Relaxed structures: Sn6GeSi9

In Sn6GeSi9, one Si atom in 27 (site 8 of 9) was replaced by B, P or Pb. All runs used one cell of 48 atoms, in which the atoms and the lattice relaxed.

Sn6GeSi9 (Cm), relaxed in r2SCAN:
{"group": "Cm", "cell": {"a": 7.196, "b": 4.155, "c": 27.383, "beta": 95.03}, "sites": [["Ge", "2a", 0.3098, 0.5, 0.4295], ["Si", "2a", 0.152, 0, 0.456], ["Si", "2a", 0.1575, 0.5, 0.9726], ["Si", "2a", 0.1807, 0, 0.5421], ["Si", "2a", 0.1863, 0.5, 0.0588], ["Si", "2a", 0.2804, 0.5, 0.341], ["Si", "2a", 0.2872, 0, 0.8614], ["Si", "2a", 0.3159, 0, 0.9477], ["Si", "2a", 0.4099, 0, 0.2296], ["Si", "2a", 0.4386, 0, 0.3158], ["Sn", "2a", 0.0252, 0.5, 0.5755], ["Sn", "2a", 0.0308, 0, 0.0924], ["Sn", "2a", 0.0595, 0.5, 0.6786], ["Sn", "2a", 0.0654, 0, 0.196], ["Sn", "2a", 0.4083, 0.5, 0.725], ["Sn", "2a", 0.4427, 0.5, 0.828]]}

Sn6GeSi9 (Cm), relaxed in r2SCAN+rVV10:
{"group": "Cm", "cell": {"a": 7.173, "b": 4.142, "c": 27.301, "beta": 95.02}, "sites": [["Ge", "2a", 0.1901, 0, 0.5704], ["Si", "2a", 0.0614, 0.5, 0.6841], ["Si", "2a", 0.0901, 0.5, 0.7704], ["Si", "2a", 0.1841, 0.5, 0.0523], ["Si", "2a", 0.2129, 0.5, 0.1387], ["Si", "2a", 0.2197, 0, 0.659], ["Si", "2a", 0.3137, 0, 0.9412], ["Si", "2a", 0.3193, 0.5, 0.4578], ["Si", "2a", 0.3425, 0, 0.0275], ["Si", "2a", 0.348, 0.5, 0.5439], ["Sn", "2a", 0.0574, 0, 0.1722], ["Sn", "2a", 0.0917, 0, 0.275], ["Sn", "2a", 0.4347, 0.5, 0.8041], ["Sn", "2a", 0.4405, 0, 0.3215], ["Sn", "2a", 0.4692, 0.5, 0.9076], ["Sn", "2a", 0.4748, 0, 0.4243]]}

B substituting for Si (site 8 of 9) in Sn6GeSi9 (Cm), 1 in 27, relaxed in r2SCAN:
48
Lattice="6.1724 -3.5636 -0.0005 6.1735 3.5656 -0.0002 -2.0593 1.1889 27.2931" pbc="T T T"
Si 2.058 1.188 1.319
Si 4.115 -2.376 1.6
Si 6.173 1.189 1.6
Sn 8.231 -0.062 2.462
Sn 0.055 0.031 2.463
Sn 4.061 0.032 2.465
Sn 0.011 0.008 5.284
Sn 4.101 0.009 5.285
Sn 8.229 -0.013 5.284
Si 6.164 -1.182 6.228
Si 4.123 2.383 6.229
Si 8.23 2.369 6.229
Si 6.168 -1.185 8.578
Si 4.119 2.38 8.578
Si 8.23 2.374 8.578
Si 4.114 -2.376 9.278
Si 2.058 1.188 9.269
Si 6.173 1.19 9.278
Ge 2.058 1.188 11.686
Ge 6.173 1.19 11.692
Ge 10.287 1.19 11.691
Si 0 0.003 12.425
Si 4.116 0 12.425
Si 8.228 0 12.424
Si 0 0.007 14.772
Si 4.119 -0.001 14.771
Si 8.225 -0.002 14.771
Sn 2.057 -1.188 15.693
Sn 6.172 -1.187 15.722
Sn 4.116 2.378 15.693
Sn 2.054 -1.187 18.502
Sn 6.17 -1.185 18.542
Sn 4.113 2.379 18.502
Sn 2.073 1.18 19.872
Sn 6.173 1.207 19.873
Sn 10.273 1.181 19.873
Sn 2.067 1.183 22.694
Sn 6.172 1.202 22.694
Sn 10.276 1.185 22.694
Si -0.001 0.023 23.624
Si 4.133 -0.01 23.624
Si 8.211 -0.009 23.623
Si 4.316 -0.115 25.977
Si 8.026 -0.115 25.976
Si -0.002 0.235 25.977
Si 2.056 -1.187 26.556
B 6.171 -1.186 26.557
Si 4.114 2.378 26.556

B substituting for Si (site 8 of 9) in Sn6GeSi9 (Cm), 1 in 27, relaxed in PBEsol:
48
Lattice="6.1482 -3.5496 -0.0004 6.1491 3.5513 -0.0002 -2.051 1.1841 27.2166" pbc="T T T"
Si 2.05 1.183 1.305
Si 4.099 -2.366 1.595
Si 6.149 1.184 1.595
Sn 8.198 -0.066 2.456
Sn 0.059 0.033 2.456
Sn 4.042 0.034 2.458
Sn 0.012 0.009 5.265
Sn 4.083 0.01 5.266
Sn 8.196 -0.014 5.264
Si 6.137 -1.176 6.211
Si 4.107 2.374 6.211
Si 8.197 2.358 6.211
Si 6.144 -1.18 8.557
Si 4.103 2.37 8.556
Si 8.198 2.364 8.556
Si 2.05 1.184 9.233
Si 6.148 1.185 9.244
Si 10.247 1.185 9.244
Ge 2.051 1.183 11.648
Ge 6.148 1.186 11.655
Ge 10.246 1.184 11.655
Si 0 0.004 12.379
Si 4.101 0 12.378
Si 8.195 -0.001 12.378
Si 0 0.01 14.722
Si 4.105 -0.003 14.721
Si 8.19 -0.004 14.721
Sn 4.1 2.368 15.642
Sn 8.198 2.368 15.641
Sn 6.147 -1.182 15.683
Sn 4.098 2.369 18.44
Sn 8.197 2.368 18.44
Sn 6.146 -1.181 18.494
Sn 2.07 1.172 19.828
Sn 6.149 1.208 19.829
Sn 10.227 1.173 19.829
Sn 2.058 1.179 22.638
Sn 6.147 1.196 22.64
Sn 10.237 1.18 22.639
Si -0.001 0.021 23.574
Si 4.115 -0.009 23.573
Si 8.18 -0.008 23.573
Si 4.31 -0.122 25.922
Si 7.983 -0.121 25.921
Si -0.002 0.247 25.922
Si 2.048 -1.182 26.475
B 6.147 -1.182 26.476
Si 4.098 2.368 26.475

B substituting for Si (site 8 of 9) in Sn6GeSi9 (Cm), 1 in 27, relaxed in r2SCAN+rVV10:
48
Lattice="6.1519 -3.5518 -0.0001 6.1531 3.5539 -0.0001 -2.0512 1.1843 27.218" pbc="T T T"
Si 2.05 1.185 1.313
Si 4.1 -2.368 1.595
Si 6.152 1.186 1.595
Sn 8.203 -0.063 2.458
Sn 0.056 0.033 2.458
Sn 4.045 0.033 2.458
Sn 0.013 0.008 5.267
Sn 4.088 0.008 5.267
Sn 8.203 -0.014 5.267
Si 6.144 -1.178 6.212
Si 4.11 2.374 6.211
Si 8.204 2.36 6.211
Si 6.148 -1.181 8.558
Si 4.106 2.372 8.556
Si 8.204 2.365 8.556
Si 2.052 1.184 9.243
Si 6.153 1.186 9.253
Si 10.254 1.186 9.253
Ge 2.052 1.184 11.655
Ge 6.153 1.187 11.662
Ge 10.253 1.185 11.662
Si 0.001 0.003 12.391
Si 4.103 0 12.391
Si 8.201 -0.001 12.391
Si 0 0.007 14.733
Si 4.106 -0.002 14.733
Si 8.197 -0.002 14.733
Sn 2.051 -1.185 15.654
Sn 6.152 -1.183 15.687
Sn 4.103 2.37 15.654
Sn 2.048 -1.183 18.449
Sn 4.1 2.371 18.449
Sn 6.149 -1.182 18.493
Sn 2.069 1.174 19.819
Sn 6.153 1.204 19.821
Sn 10.238 1.176 19.82
Sn 2.061 1.179 22.626
Sn 6.153 1.197 22.627
Sn 10.244 1.18 22.627
Si 0 0.021 23.558
Si 4.12 -0.01 23.557
Si 8.185 -0.01 23.557
Si 4.305 -0.116 25.906
Si 7.999 -0.116 25.906
Si -0.001 0.236 25.906
Si 2.05 -1.184 26.479
B 6.152 -1.183 26.48
Si 4.102 2.37 26.479

P substituting for Si (site 8 of 9) in Sn6GeSi9 (Cm), 1 in 27, relaxed in r2SCAN:
48
Lattice="6.2366 -3.6007 -0.0007 6.2356 3.5989 -0.0003 -2.0812 1.2016 27.1692" pbc="T T T"
Si 2.079 1.2 1.502
Si 4.157 -2.4 1.603
Si 6.235 1.199 1.603
Sn 0.011 0.007 2.47
Sn 4.145 0.007 2.47
Sn 8.314 -0.015 2.469
Sn 0.01 0.007 5.299
Sn 4.145 0.006 5.299
Sn 8.314 -0.013 5.298
Si 6.229 -1.197 6.211
Si 4.162 2.403 6.211
Si 8.314 2.392 6.211
Si 6.232 -1.199 8.562
Si 4.16 2.402 8.563
Si 8.314 2.395 8.563
Si 2.078 1.2 9.244
Si 4.157 -2.4 9.251
Si 6.235 1.199 9.251
Ge 4.157 -2.4 11.665
Ge 2.078 1.2 11.66
Ge 6.235 1.199 11.665
Si 0 0.001 12.388
Si 4.156 0 12.387
Si 8.314 -0.001 12.387
Si 0 0.001 14.735
Si 4.157 0 14.734
Si 8.314 -0.002 14.734
Sn 2.078 -1.2 15.646
Sn 6.235 -1.2 15.644
Sn 4.157 2.4 15.646
Sn 2.078 -1.2 18.456
Sn 6.235 -1.2 18.457
Sn 4.156 2.4 18.456
Sn 4.157 -2.4 19.72
Sn 2.078 1.2 19.719
Sn 6.235 1.2 19.72
Sn 2.077 1.2 22.535
Sn 6.233 1.202 22.536
Sn 10.39 1.199 22.536
Si -0.002 0.006 23.441
Si 4.158 -0.001 23.441
Si 8.308 -0.002 23.44
Si 4.1 0.033 25.78
Si 8.365 0.029 25.78
Si 6.235 3.54 25.781
Si 2.076 -1.197 26.441
P 6.235 -1.2 26.367
Si 4.153 2.4 26.441

P substituting for Si (site 8 of 9) in Sn6GeSi9 (Cm), 1 in 27, relaxed in PBEsol:
48
Lattice="6.2157 -3.5886 -0.002 6.2127 3.5835 -0.001 -2.0786 1.2001 27.0843" pbc="T T T"
Si 2.071 1.195 1.491
Si 4.143 -2.392 1.6
Si 6.213 1.194 1.6
Sn 0.013 0.009 2.463
Sn 4.128 0.007 2.462
Sn 8.284 -0.019 2.461
Sn 0.01 0.008 5.28
Sn 4.128 0.007 5.278
Sn 8.284 -0.016 5.278
Si 6.204 -1.192 6.189
Si 4.147 2.395 6.191
Si 8.282 2.38 6.19
Si 6.209 -1.195 8.537
Si 4.144 2.392 8.538
Si 8.283 2.384 8.537
Si 4.141 -2.391 9.208
Si 2.068 1.196 9.2
Si 6.211 1.194 9.208
Ge 4.142 -2.391 11.62
Ge 2.069 1.195 11.615
Ge 6.212 1.194 11.62
Si -0.002 0.002 12.332
Si 4.14 0 12.33
Si 8.283 -0.003 12.33
Si -0.002 0.002 14.675
Si 4.14 0 14.674
Si 8.283 -0.003 14.673
Sn 2.069 -1.195 15.584
Sn 6.211 -1.196 15.583
Sn 4.14 2.391 15.584
Sn 2.069 -1.195 18.386
Sn 6.211 -1.196 18.388
Sn 4.139 2.391 18.386
Sn 2.068 1.196 19.674
Sn 6.21 1.196 19.675
Sn 10.352 1.193 19.674
Sn 2.067 1.197 22.483
Sn 6.208 1.198 22.483
Sn 10.349 1.194 22.482
Si -0.006 0.009 23.386
Si 4.14 0 23.386
Si 8.275 -0.003 23.384
Si 4.091 0.028 25.723
Si 8.322 0.024 25.721
Si 6.208 3.538 25.722
P 6.208 -1.194 26.273
Si 2.063 -1.191 26.356
Si 4.133 2.394 26.356

P substituting for Si (site 8 of 9) in Sn6GeSi9 (Cm), 1 in 27, relaxed in r2SCAN+rVV10:
48
Lattice="6.2179 -3.5899 -0.0007 6.2169 3.5881 -0.0003 -2.0749 1.198 27.0856" pbc="T T T"
Si 2.072 1.196 1.494
Si 4.145 -2.393 1.598
Si 6.216 1.196 1.598
Sn 0.012 0.008 2.461
Sn 4.131 0.007 2.462
Sn 8.289 -0.016 2.461
Sn 0.01 0.007 5.278
Sn 4.132 0.007 5.278
Sn 8.289 -0.014 5.278
Si 6.209 -1.192 6.19
Si 4.15 2.397 6.19
Si 8.288 2.384 6.19
Si 6.213 -1.195 8.537
Si 4.148 2.395 8.538
Si 8.289 2.388 8.538
Si 4.145 -2.393 9.222
Si 2.072 1.196 9.214
Si 6.216 1.196 9.222
Ge 4.144 -2.393 11.631
Ge 2.072 1.196 11.625
Ge 6.216 1.196 11.631
Si 0 0.001 12.35
Si 4.144 0 12.349
Si 8.289 -0.001 12.349
Si 0 0.001 14.692
Si 4.144 0 14.691
Si 8.289 -0.002 14.691
Sn 2.072 -1.197 15.601
Sn 6.216 -1.196 15.6
Sn 4.145 2.393 15.601
Sn 2.072 -1.197 18.398
Sn 6.216 -1.197 18.401
Sn 4.144 2.393 18.398
Sn 4.144 -2.393 19.662
Sn 2.072 1.196 19.661
Sn 6.216 1.197 19.662
Sn 2.071 1.197 22.465
Sn 6.215 1.198 22.466
Sn 10.359 1.195 22.465
Si -0.002 0.006 23.369
Si 4.146 -0.001 23.368
Si 8.283 -0.003 23.368
Si 4.091 0.03 25.704
Si 8.337 0.027 25.704
Si 6.216 3.533 25.704
P 6.216 -1.196 26.279
Si 2.07 -1.194 26.356
Si 4.141 2.393 26.356

Pb substituting for Si (site 8 of 9) in Sn6GeSi9 (Cm), 1 in 27, relaxed in r2SCAN:
48
Lattice="6.2648 -3.617 -0.0001 6.2649 3.6172 0 -2.0885 1.2058 27.3859" pbc="T T T"
Si 4.176 -2.411 1.604
Si 6.265 1.206 1.604
Si 2.088 1.206 1.862
Sn 4.213 -0.021 2.588
Sn 8.353 0.042 2.588
Sn 6.228 3.596 2.588
Sn 4.195 -0.011 5.422
Sn 8.354 0.022 5.422
Sn 6.247 3.606 5.422
Si 2.089 -1.192 6.327
Si 6.277 -1.213 6.326
Si 4.165 2.405 6.327
Si 2.088 -1.199 8.68
Si 6.271 -1.209 8.678
Si 4.171 2.408 8.68
Si 4.177 -2.411 9.357
Si 2.087 1.206 9.37
Si 6.265 1.205 9.357
Ge 4.178 -2.411 11.773
Ge 2.087 1.206 11.781
Ge 6.265 1.204 11.773
Si 4.174 0.001 12.496
Si 8.356 0.003 12.496
Si 6.264 3.614 12.496
Si 4.171 0.003 14.843
Si 8.358 0.005 14.843
Si 6.263 3.61 14.843
Sn 6.265 -1.206 15.718
Sn 2.088 -1.205 15.757
Sn 4.176 2.411 15.757
Sn 6.265 -1.206 18.521
Sn 2.088 -1.205 18.576
Sn 4.176 2.411 18.576
Sn 4.196 -2.4 19.809
Sn 2.068 1.217 19.81
Sn 6.265 1.183 19.809
Sn 4.192 -2.402 22.622
Sn 2.072 1.215 22.623
Sn 6.265 1.187 22.622
Si 4.149 0.016 23.527
Si 8.381 0.016 23.527
Si 6.265 3.585 23.527
Si 3.996 0.105 25.872
Si 8.534 0.105 25.872
Si 6.265 3.408 25.872
Si 2.088 -1.205 26.614
Pb 6.265 -1.206 26.626
Si 4.176 2.412 26.614

Pb substituting for Si (site 8 of 9) in Sn6GeSi9 (Cm), 1 in 27, relaxed in PBEsol:
48
Lattice="6.2436 -3.6047 -0.0004 6.2431 3.6039 -0.0002 -2.0827 1.2024 27.2957" pbc="T T T"
Si 4.162 -2.403 1.601
Si 6.243 1.201 1.601
Si 2.081 1.202 1.861
Sn 4.2 -0.022 2.585
Sn 8.324 0.044 2.584
Sn 6.204 3.582 2.585
Sn 4.181 -0.011 5.406
Sn 8.325 0.022 5.405
Sn 6.223 3.592 5.406
Si 2.081 -1.186 6.309
Si 6.256 -1.209 6.307
Si 4.149 2.395 6.309
Si 2.081 -1.195 8.657
Si 6.249 -1.205 8.654
Si 4.156 2.4 8.657
Si 4.163 -2.402 9.316
Si 2.079 1.203 9.332
Si 6.242 1.2 9.316
Ge 4.164 -2.402 11.731
Ge 2.079 1.203 11.741
Ge 6.243 1.199 11.731
Si 4.159 0.002 12.443
Si 8.327 0.003 12.443
Si 6.241 3.6 12.443
Si 4.154 0.005 14.787
Si 8.331 0.006 14.787
Si 6.24 3.595 14.787
Sn 2.08 -1.2 15.704
Sn 6.243 -1.201 15.652
Sn 4.16 2.403 15.704
Sn 6.244 -1.202 18.443
Sn 2.081 -1.2 18.512
Sn 4.161 2.403 18.512
Sn 4.186 -2.389 19.748
Sn 6.243 1.174 19.748
Sn 2.057 1.215 19.75
Sn 4.178 -2.393 22.55
Sn 2.064 1.211 22.552
Sn 6.242 1.182 22.55
Si 4.135 0.016 23.454
Si 8.351 0.016 23.454
Si 6.242 3.573 23.454
Si 3.98 0.105 25.795
Si 8.504 0.105 25.794
Si 6.242 3.396 25.794
Si 2.08 -1.201 26.528
Pb 6.242 -1.201 26.539
Si 4.161 2.403 26.528

Pb substituting for Si (site 8 of 9) in Sn6GeSi9 (Cm), 1 in 27, relaxed in r2SCAN+rVV10:
48
Lattice="6.2439 -3.6049 -0.0001 6.2439 3.605 -0.0001 -2.0817 1.2019 27.3004" pbc="T T T"
Si 4.163 -2.403 1.599
Si 6.244 1.202 1.599
Si 2.081 1.202 1.857
Sn 4.199 -0.021 2.582
Sn 8.325 0.043 2.581
Sn 6.207 3.584 2.582
Sn 4.181 -0.011 5.402
Sn 8.326 0.022 5.402
Sn 6.225 3.594 5.402
Si 2.081 -1.188 6.307
Si 6.256 -1.209 6.305
Si 4.151 2.396 6.307
Si 2.081 -1.195 8.655
Si 6.25 -1.205 8.652
Si 4.157 2.4 8.655
Si 4.163 -2.403 9.326
Si 2.08 1.202 9.341
Si 6.244 1.201 9.326
Ge 4.164 -2.402 11.737
Ge 2.08 1.203 11.747
Ge 6.244 1.2 11.737
Si 4.16 0.002 12.455
Si 8.328 0.003 12.455
Si 6.243 3.601 12.455
Si 4.156 0.004 14.799
Si 8.331 0.005 14.799
Si 6.242 3.597 14.799
Sn 2.081 -1.201 15.713
Sn 6.244 -1.202 15.669
Sn 4.161 2.403 15.713
Sn 2.081 -1.201 18.518
Sn 6.244 -1.202 18.458
Sn 4.162 2.403 18.518
Sn 4.183 -2.391 19.748
Sn 6.244 1.178 19.748
Sn 2.06 1.214 19.75
Sn 4.179 -2.394 22.549
Sn 2.065 1.211 22.55
Sn 6.244 1.183 22.549
Si 4.135 0.016 23.452
Si 8.352 0.016 23.452
Si 6.244 3.573 23.452
Si 3.982 0.104 25.792
Si 8.505 0.104 25.792
Si 6.243 3.397 25.792
Si 2.081 -1.201 26.53
Pb 6.244 -1.201 26.541
Si 4.162 2.404 26.53
